Monoclinic Ta3Mo2CrN6 from first principles

The starting structure is that of MoN (P6_3/mmc), with 1/2 of the Mo replaced by Ta and 1/6 of the Mo replaced by Cr in one ordered arrangement.

Method
PBE: plane-wave DFT (Quantum ESPRESSO), gave the structure
PET-OMat-S: machine-learned potential, relaxed for itself

Computing times, on virtual CPUs of a shared server
Method | k-points | One run
PBE (Quantum ESPRESSO) | 10×5×10 | 3.8 min on 16 CPUs
r2SCAN (VASP) | 10×5×10 | not given
PET-OMat-S | n/a | under 1 s on 1 CPU
One run is the wall time to compute the 12-atom cell from scratch, at fixed geometry with those k-points, plus any analysis of its bands, orbitals and charges, which differs between methods.

The density of states is a broadened average over interpolated bands, and can be 20% or more from the value at the Fermi level itself. The properties listed below are for a state with no moment on Cr.

Properties
Method | Formation energy (eV/atom) | Volume per atom (Å³) | Bulk modulus (GPa) | Density of states within 0.4 eV of E_F (states/eV per atom)
PBE | −0.701 | 10.22 | n/a | 0.39
PET-OMat-S | −0.741 | 10.20 | 324 | n/a

It has no band gap in PBE, and the states at the Fermi level are mainly Ta d, Cr d and Mo d.

Stability
At 0 K, PET-OMat-S finds it unstable, with imaginary vibration in a supercell of 24 atoms (down to 124i cm⁻¹).

Structure
{"space_group": "C2/m (No. 12)", "abc_angstrom": [14.84, 2.901, 5.697], "angles": [90, 90.02, 90], "sites": [["N", "4i", 0.1113, 0, 0.2507], ["N", "4i", 0.4484, 0, 0.2549], ["N", "4i", 0.222, 0, 0.7401], ["Cr", "2c", 0, 0, 0.5], ["Mo", "4i", 0.6688, 0, 0.0008], ["Ta", "4i", 0.34, 0, 0.4989], ["Ta", "2a", 0, 0, 0]]}